Relaxed structures: SnS

Superlattices of SnS and SnSe were built with (010) interfaces. Each has n planes of S and then n of Se, and n was varied. Each stands free: its atoms and lattice relaxed, so the two kinds of layer share one in-plane lattice. The two pure crystals are given unstrained, in the same structure.

Sn2SeS (Pm), 1 + 1 superlattice, relaxed in r2SCAN+rVV10 (VASP):
{"group": "Pm", "cell": {"a": 4.356, "b": 4.091, "c": 6.079, "beta": 108.65}, "sites": [["S", "1b", 0.8557, 0.5, 0.1973], ["Se", "1a", 0.1647, 0, 0.7921], ["Sn", "1a", 0.2784, 0, 0.2664], ["Sn", "1b", 0.7012, 0.5, 0.7443]]}

Sn2SeS (Pm), 1 + 1 superlattice, relaxed in rev-vdW-DF2 (VASP):
{"group": "Pm", "cell": {"a": 4.259, "b": 4.163, "c": 6.108, "beta": 108.16}, "sites": [["S", "1b", 0.8593, 0.5, 0.2032], ["Se", "1a", 0.1676, 0, 0.7855], ["Sn", "1a", 0.3037, 0, 0.2593], ["Sn", "1b", 0.6694, 0.5, 0.752]]}

Sn2SeS (P-1), 2 + 2 superlattice, relaxed in r2SCAN+rVV10 (VASP):
{"group": "P-1", "cell": {"a": 4.362, "b": 6.071, "c": 8.172, "alpha": 90.0, "beta": 90.0, "gamma": 71.5}, "sites": [["S", "2i", 0.1512, 0.1956, 0.6229], ["Se", "2i", 0.1581, 0.2104, 0.1262], ["Sn", "2i", 0.2815, 0.734, 0.1331], ["Sn", "2i", 0.2882, 0.7414, 0.6182]]}

Sn2SeS (P-1), 2 + 2 superlattice, relaxed in rev-vdW-DF2 (VASP):
{"group": "P-1", "cell": {"a": 4.217, "b": 6.109, "c": 8.349, "alpha": 89.93, "beta": 89.99, "gamma": 72.26}, "sites": [["S", "2i", 0.1563, 0.199, 0.6232], ["Se", "2i", 0.1516, 0.2218, 0.1254], ["Sn", "2i", 0.3195, 0.7477, 0.1344], ["Sn", "2i", 0.3221, 0.7486, 0.6166]]}

Sn2SeS (Pm), 3 + 3 superlattice, relaxed in r2SCAN+rVV10 (VASP):
{"group": "Pm", "cell": {"a": 4.356, "b": 12.264, "c": 6.075, "beta": 108.54}, "sites": [["S", "1b", 0.153, 0.5, 0.8043], ["S", "2c", 0.8513, 0.3374, 0.1969], ["Se", "1a", 0.8436, 0, 0.2091], ["Se", "2c", 0.16, 0.1705, 0.7911], ["Sn", "1a", 0.7083, 0, 0.7339], ["Sn", "1b", 0.2823, 0.5, 0.2582], ["Sn", "2c", 0.2834, 0.1736, 0.2663], ["Sn", "2c", 0.7116, 0.34, 0.7429]]}

Sn2SeS (Pm), 3 + 3 superlattice, relaxed in rev-vdW-DF2 (VASP):
{"group": "Pm", "cell": {"a": 4.222, "b": 12.522, "c": 6.108, "beta": 107.8}, "sites": [["S", "1b", 0.1618, 0.5, 0.8014], ["S", "2c", 0.8502, 0.3378, 0.2022], ["Se", "1a", 0.8523, 0, 0.2204], ["Se", "2c", 0.1572, 0.171, 0.7812], ["Sn", "1a", 0.6715, 0, 0.7466], ["Sn", "1b", 0.3126, 0.5, 0.252], ["Sn", "2c", 0.317, 0.1747, 0.2551], ["Sn", "2c", 0.6766, 0.3412, 0.7513]]}

Sn2SeS (P-1), 4 + 4 superlattice, relaxed in r2SCAN+rVV10 (VASP):
{"group": "P-1", "cell": {"a": 4.333, "b": 6.085, "c": 16.381, "alpha": 90.04, "beta": 90.01, "gamma": 108.5}, "sites": [["S", "2i", 0.1514, 0.803, 0.9399], ["S", "2i", 0.1529, 0.8072, 0.1827], ["Se", "2i", 0.1558, 0.7873, 0.6919], ["Se", "2i", 0.1575, 0.7923, 0.4347], ["Sn", "2i", 0.2829, 0.2558, 0.9385], ["Sn", "2i", 0.2863, 0.2612, 0.6952], ["Sn", "2i", 0.2946, 0.2598, 0.1804], ["Sn", "2i", 0.2984, 0.2654, 0.437]]}

Sn2SeS (P-1), 4 + 4 superlattice, relaxed in rev-vdW-DF2 (VASP):
{"group": "P-1", "cell": {"a": 4.212, "b": 6.108, "c": 16.703, "alpha": 89.91, "beta": 90.0, "gamma": 72.07}, "sites": [["S", "2i", 0.1547, 0.2023, 0.4404], ["S", "2i", 0.1572, 0.1956, 0.6822], ["Se", "2i", 0.15, 0.2244, 0.1922], ["Se", "2i", 0.1526, 0.217, 0.9339], ["Sn", "2i", 0.3147, 0.7513, 0.4384], ["Sn", "2i", 0.321, 0.7506, 0.1963], ["Sn", "2i", 0.3271, 0.7451, 0.6794], ["Sn", "2i", 0.3321, 0.7438, 0.937]]}

SnSe (P21/m), relaxed in r2SCAN+rVV10 (VASP):
{"group": "P2_1/m", "cell": {"a": 4.394, "b": 4.177, "c": 6.173, "beta": 108.71}, "sites": [["Se", "2e", 0.156, 0.75, 0.7938], ["Sn", "2e", 0.2961, 0.75, 0.2613]]}

SnSe (P21/m), relaxed in rev-vdW-DF2 (VASP):
{"group": "P2_1/m", "cell": {"a": 4.271, "b": 4.268, "c": 6.21, "beta": 108.86}, "sites": [["Se", "2e", 0.1477, 0.75, 0.7835], ["Sn", "2e", 0.3483, 0.75, 0.2504]]}
